Relaxed structures: Rb2ZrCl6

Films of Rb2ZrCl6 with (111) faces were cut to different thicknesses. Each has the bulk's composition, and bare surfaces. The in-plane lattice was held at the bulk's, and all atoms relaxed.

Rb2ZrCl6 (Fm-3m), relaxed in HSE06:
{"group": "Fm-3m", "cell": {"a": 10.38}, "sites": [["Cl", "24e", 0, 0, 0.2375], ["Rb", "8c", 0.25, 0.25, 0.25], ["Zr", "4a", 0, 0, 0]]}

The (111) surface of Rb2ZrCl6 (Fm-3m), 5.8 Å film, relaxed in HSE06:
9
Lattice="7.3415 0 0 -3.6708 6.3579 0 0 0 15.9203" pbc="T T F"
Cl 3.671 0.095 6.544
Cl 1.918 3.131 6.544
Cl 5.424 3.131 6.544
Rb 0 0 6.766
Zr 3.671 2.119 7.96
Rb 0 4.239 9.154
Cl 1.918 1.107 9.376
Cl 5.424 1.107 9.376
Cl 3.671 4.144 9.376

The (111) surface of Rb2ZrCl6 (Fm-3m), 5.8 Å film, relaxed in PBEsol:
9
Lattice="7.1532 0 0 -3.5766 6.1948 0 0 0 15.9203" pbc="T T F"
Cl 3.577 0.051 6.546
Cl 1.832 3.072 6.546
Cl 5.321 3.072 6.546
Rb 0 0 6.773
Zr 3.577 2.065 7.96
Rb 0 4.13 9.148
Cl 1.832 1.058 9.374
Cl 5.321 1.058 9.374
Cl 3.577 4.079 9.374

The (111) surface of Rb2ZrCl6 (Fm-3m), 5.8 Å film, relaxed in r2SCAN:
9
Lattice="7.2237 0 0 -3.6118 6.2559 0 0 0 15.9203" pbc="T T F"
Cl 3.612 0.057 6.539
Cl 1.856 3.099 6.539
Cl 5.368 3.099 6.539
Rb 0 0 6.736
Zr 3.612 2.085 7.96
Rb 0 4.171 9.184
Cl 1.856 1.071 9.381
Cl 5.368 1.071 9.381
Cl 3.612 4.113 9.381

The (111) surface of Rb2ZrCl6 (Fm-3m), 5.8 Å film, relaxed in r2SCAN+rVV10:
9
Lattice="7.1085 0 0 -3.5542 6.1561 0 0 0 15.9203" pbc="T T F"
Cl 3.554 0.031 6.537
Cl 1.804 3.063 6.537
Cl 5.304 3.063 6.537
Rb 0 0 6.713
Zr 3.554 2.052 7.96
Rb 0 4.104 9.207
Cl 1.804 1.042 9.383
Cl 5.304 1.042 9.383
Cl 3.554 4.073 9.383

The (111) surface of Rb2ZrCl6 (Fm-3m), 11.7 Å film, relaxed in HSE06:
18
Lattice="7.3415 0 0 -3.6708 6.3579 0 0 0 21.7608" pbc="T T F"
Cl 3.671 0.077 6.467
Cl 1.902 3.14 6.467
Cl 5.439 3.14 6.467
Rb 0 0 6.733
Zr 3.671 2.119 7.821
Cl 1.942 1.121 9.305
Cl 5.4 1.121 9.305
Cl 3.671 4.116 9.305
Rb 0 4.239 9.425
Rb 3.671 2.119 12.336
Cl 0 2.242 12.456
Cl -1.729 5.237 12.456
Cl 1.729 5.237 12.456
Zr 0 4.239 13.94
Rb 0 0 15.028
Cl -1.768 3.218 15.294
Cl 1.768 3.218 15.294
Cl 0 6.281 15.294

The (111) surface of Rb2ZrCl6 (Fm-3m), 11.7 Å film, relaxed in PBEsol:
18
Lattice="7.1532 0 0 -3.5766 6.1948 0 0 0 21.7608" pbc="T T F"
Cl 3.577 0.031 6.546
Cl 1.815 3.082 6.546
Cl 5.338 3.082 6.546
Rb 0 0 6.809
Zr 3.577 2.065 7.899
Cl 1.855 1.071 9.377
Cl 5.298 1.071 9.377
Cl 3.577 4.053 9.377
Rb 0 4.13 9.45
Rb 3.577 2.065 12.311
Cl 0 2.142 12.384
Cl -1.721 5.124 12.384
Cl 1.721 5.124 12.384
Zr 0 4.13 13.861
Rb 0 0 14.951
Cl -1.761 3.113 15.215
Cl 1.761 3.113 15.215
Cl 0 6.164 15.215

The (111) surface of Rb2ZrCl6 (Fm-3m), 11.7 Å film, relaxed in r2SCAN:
18
Lattice="7.2237 0 0 -3.6118 6.2559 0 0 0 21.7608" pbc="T T F"
Cl 3.612 0.04 6.51
Cl 1.841 3.108 6.51
Cl 5.383 3.108 6.51
Rb 0 0 6.744
Zr 3.612 2.085 7.875
Cl 1.878 1.084 9.357
Cl 5.346 1.084 9.357
Cl 3.612 4.088 9.357
Rb 0 4.171 9.436
Rb 3.612 2.085 12.325
Cl 0 2.168 12.404
Cl -1.734 5.172 12.404
Cl 1.734 5.172 12.404
Zr 0 4.171 13.886
Rb 0 0 15.017
Cl -1.771 3.148 15.251
Cl 1.771 3.148 15.251
Cl 0 6.216 15.251

The (111) surface of Rb2ZrCl6 (Fm-3m), 11.7 Å film, relaxed in r2SCAN+rVV10:
18
Lattice="7.1085 0 0 -3.5542 6.1561 0 0 0 21.7608" pbc="T T F"
Cl 3.554 0.014 6.548
Cl 1.789 3.071 6.548
Cl 5.319 3.071 6.548
Rb 0 0 6.759
Zr 3.554 2.052 7.918
Cl 1.824 1.053 9.395
Cl 5.284 1.053 9.395
Cl 3.554 4.05 9.395
Rb 0 4.104 9.458
Rb 3.554 2.052 12.303
Cl 0 2.106 12.366
Cl -1.73 5.103 12.366
Cl 1.73 5.103 12.366
Zr 0 4.104 13.843
Rb 0 0 15.001
Cl -1.765 3.085 15.213
Cl 1.765 3.085 15.213
Cl 0 6.142 15.213

The (111) surface of Rb2ZrCl6 (Fm-3m), 17.5 Å film, relaxed in HSE06:
27
Lattice="7.3415 0 0 -3.6708 6.3579 0 0 0 27.6014" pbc="T T F"
Cl 3.671 0.078 6.396
Cl 1.903 3.14 6.396
Cl 5.439 3.14 6.396
Rb 0 0 6.658
Zr 3.671 2.119 7.751
Cl 1.942 1.121 9.233
Cl 5.4 1.121 9.233
Cl 3.671 4.116 9.233
Rb 0 4.239 9.331
Rb 3.671 2.119 12.288
Cl 0 2.226 12.377
Cl -1.743 5.245 12.377
Cl 1.743 5.245 12.377
Zr 0 4.239 13.801
Cl -1.743 3.232 15.224
Cl 1.743 3.232 15.224
Cl 0 6.252 15.224
Rb 0 0 15.313
Rb 0 4.239 18.27
Cl 1.729 0.998 18.368
Cl 5.613 0.998 18.368
Cl 3.671 4.362 18.368
Zr 0 0 19.85
Rb 3.671 2.119 20.943
Cl 0 2.041 21.206
Cl -1.903 5.337 21.206
Cl 1.903 5.337 21.206

The (111) surface of Rb2ZrCl6 (Fm-3m), 17.5 Å film, relaxed in PBEsol:
27
Lattice="7.1532 0 0 -3.5766 6.1948 0 0 0 27.6014" pbc="T T F"
Cl 3.577 0.031 6.548
Cl 1.815 3.082 6.548
Cl 5.338 3.082 6.548
Rb 0 0 6.81
Zr 3.577 2.065 7.902
Cl 1.855 1.071 9.379
Cl 5.298 1.071 9.379
Rb 0 4.13 9.44
Cl 3.577 4.053 9.379
Rb 3.577 2.065 12.329
Cl 0 2.123 12.382
Cl -1.738 5.133 12.382
Cl 1.738 5.133 12.382
Zr 0 4.13 13.801
Cl -1.738 3.127 15.219
Cl 1.738 3.127 15.219
Cl 0 6.136 15.219
Rb 0 0 15.273
Cl 1.721 0.994 18.223
Cl 5.432 0.994 18.223
Rb 0 4.13 18.161
Cl 3.577 4.207 18.223
Zr 0 0 19.699
Rb 3.577 2.065 20.791
Cl 0 2.034 21.054
Cl -1.815 5.178 21.054
Cl 1.815 5.178 21.054

The (111) surface of Rb2ZrCl6 (Fm-3m), 17.5 Å film, relaxed in r2SCAN:
27
Lattice="7.2237 0 0 -3.6118 6.2559 0 0 0 27.6014" pbc="T T F"
Cl 3.612 0.041 6.487
Cl 1.841 3.107 6.487
Cl 5.382 3.107 6.487
Rb 0 0 6.721
Zr 3.612 2.085 7.854
Cl 1.878 1.085 9.335
Cl 5.345 1.085 9.335
Cl 3.612 4.087 9.335
Rb 0 4.171 9.401
Rb 3.612 2.085 12.318
Cl 0 2.152 12.373
Cl -1.748 5.18 12.373
Cl 1.748 5.18 12.373
Zr 0 4.171 13.801
Cl -1.748 3.161 15.228
Cl 1.748 3.161 15.228
Cl 0 6.189 15.228
Rb 0 0 15.284
Rb 0 4.171 18.2
Cl 1.733 1.001 18.266
Cl 5.49 1.001 18.266
Cl 3.612 4.254 18.266
Zr 0 0 19.747
Rb 3.612 2.085 20.88
Cl 0 2.044 21.114
Cl -1.841 5.234 21.114
Cl 1.841 5.234 21.114

The (111) surface of Rb2ZrCl6 (Fm-3m), 17.5 Å film, relaxed in r2SCAN+rVV10:
27
Lattice="7.1085 0 0 -3.5542 6.1561 0 0 0 27.6014" pbc="T T F"
Cl 3.554 0.014 6.564
Cl 1.789 3.071 6.564
Cl 5.319 3.071 6.564
Rb 0 0 6.775
Zr 3.554 2.052 7.934
Cl 1.824 1.053 9.411
Cl 5.284 1.053 9.411
Cl 3.554 4.049 9.411
Rb 0 4.104 9.462
Rb 3.554 2.052 12.335
Cl 0 2.089 12.376
Cl -1.745 5.112 12.376
Cl 1.745 5.112 12.376
Zr 0 4.104 13.801
Cl -1.745 3.097 15.225
Cl 1.745 3.097 15.225
Cl 0 6.119 15.225
Rb 0 0 15.266
Rb 0 4.104 18.139
Cl 1.73 0.999 18.191
Cl 5.379 0.999 18.191
Cl 3.554 4.159 18.191
Zr 0 0 19.667
Rb 3.554 2.052 20.826
Cl 0 2.038 21.038
Cl -1.789 5.137 21.038
Cl 1.789 5.137 21.038
